Relaxed structures: InAs

Films of InAs were cut with (10-10) or (11-20) faces. Each has the bulk's composition, and bare surfaces. The in-plane lattice was held at the bulk's, and all atoms relaxed.

The (11-20) surface of InAs (P63mc), 12.9 Å film, relaxed in PBEsol (VASP):
24
Lattice="7.0625 0 0 0 7.4441 0 0 0 23.7384" pbc="T T F"
As 4.39 1.375 6.261
As 0.859 6.069 6.261
In 6.812 0.842 7.023
In 3.281 6.602 7.023
In 3.605 2.441 8.548
In 0.074 5.003 8.548
As 0.943 2.501 8.662
As 4.474 4.943 8.662
As 4.477 1.239 10.75
In 0.067 1.256 10.839
As 0.946 6.205 10.75
In 3.598 6.188 10.839
In 3.598 2.466 12.9
In 0.067 4.978 12.9
As 0.946 2.483 12.988
As 4.477 4.961 12.988
As 4.474 1.221 15.076
As 0.943 6.223 15.076
In 0.074 1.281 15.191
In 3.605 6.163 15.191
In 3.281 2.88 16.715
In 6.812 4.564 16.715
As 0.859 2.347 17.477
As 4.39 5.097 17.477
